Relaxed structures: Ti4AuInC2

In Ti4AuInC2, every In atom was replaced by Zn or Ga. Each began in the structure of Ti4AuInC2, and the atoms and the lattice relaxed within its symmetry.

Ti4AuInC2 (P-6m2), relaxed in AM05 (VASP):
{"group": "P-6m2", "cell": {"a": 3.066, "c": 13.819}, "sites": [["Au", "1e", "2/3", "1/3", 0], ["C", "2h", "1/3", "2/3", 0.2444], ["In", "1b", 0, 0, 0.5], ["Ti", "2g", 0, 0, 0.1612], ["Ti", "2i", "2/3", "1/3", 0.3253]]}

Ti4AuInC2 (P-6m2), relaxed in BEEF-vdW (VASP):
{"group": "P-6m2", "cell": {"a": 3.115, "c": 14.017}, "sites": [["Au", "1e", "2/3", "1/3", 0], ["C", "2h", "1/3", "2/3", 0.2448], ["In", "1b", 0, 0, 0.5], ["Ti", "2g", 0, 0, 0.1629], ["Ti", "2i", "2/3", "1/3", 0.325]]}

Ti4AuInC2 (P-6m2), relaxed in MS2 (GPAW):
{"group": "P-6m2", "cell": {"a": 3.086, "c": 13.841}, "sites": [["Au", "1e", "2/3", "1/3", 0], ["C", "2h", "1/3", "2/3", 0.2445], ["In", "1b", 0, 0, 0.5], ["Ti", "2g", 0, 0, 0.1604], ["Ti", "2i", "2/3", "1/3", 0.3261]]}

Ti4AuInC2 (P-6m2), relaxed in HISS (our DFT code):
{"group": "P-6m2", "cell": {"a": 3.065, "c": 13.884}, "sites": [["Au", "1e", "2/3", "1/3", 0], ["C", "2h", "1/3", "2/3", 0.2454], ["In", "1b", 0, 0, 0.5], ["Ti", "2g", 0, 0, 0.1623], ["Ti", "2i", "2/3", "1/3", 0.3254]]}

Ti4AuZnC2 (P-6m2), relaxed in AM05 (VASP):
{"group": "P-6m2", "cell": {"a": 3.022, "c": 13.59}, "sites": [["Au", "1e", "2/3", "1/3", 0], ["C", "2h", "1/3", "2/3", 0.2504], ["Ti", "2g", 0, 0, 0.1648], ["Ti", "2i", "2/3", "1/3", 0.3349], ["Zn", "1b", 0, 0, 0.5]]}

Ti4AuZnC2 (P-6m2), relaxed in MS2 (GPAW):
{"group": "P-6m2", "cell": {"a": 3.043, "c": 13.586}, "sites": [["Au", "1e", "2/3", "1/3", 0], ["C", "2h", "1/3", "2/3", 0.2513], ["Ti", "2g", 0, 0, 0.1647], ["Ti", "2i", "2/3", "1/3", 0.3368], ["Zn", "1b", 0, 0, 0.5]]}

Ti4AuZnC2 (P-6m2), relaxed in HISS (our DFT code):
{"group": "P-6m2", "cell": {"a": 3.024, "c": 13.694}, "sites": [["Au", "1e", "2/3", "1/3", 0], ["C", "2h", "1/3", "2/3", 0.2505], ["Ti", "2g", 0, 0, 0.1657], ["Ti", "2i", "2/3", "1/3", 0.3341], ["Zn", "1b", 0, 0, 0.5]]}

Ti4AuGaC2 (P-6m2), relaxed in AM05 (VASP):
{"group": "P-6m2", "cell": {"a": 3.033, "c": 13.447}, "sites": [["Au", "1e", "2/3", "1/3", 0], ["C", "2h", "1/3", "2/3", 0.2525], ["Ga", "1b", 0, 0, 0.5], ["Ti", "2g", 0, 0, 0.1665], ["Ti", "2i", "2/3", "1/3", 0.3376]]}

Ti4AuGaC2 (P-6m2), relaxed in BEEF-vdW (VASP):
{"group": "P-6m2", "cell": {"a": 3.079, "c": 13.63}, "sites": [["Au", "1e", "2/3", "1/3", 0], ["C", "2h", "1/3", "2/3", 0.2532], ["Ga", "1b", 0, 0, 0.5], ["Ti", "2g", 0, 0, 0.1683], ["Ti", "2i", "2/3", "1/3", 0.3376]]}

Ti4AuGaC2 (P-6m2), relaxed in MS2 (GPAW):
{"group": "P-6m2", "cell": {"a": 3.055, "c": 13.479}, "sites": [["Au", "1e", "2/3", "1/3", 0], ["C", "2h", "1/3", "2/3", 0.2526], ["Ga", "1b", 0, 0, 0.5], ["Ti", "2g", 0, 0, 0.1659], ["Ti", "2i", "2/3", "1/3", 0.3384]]}
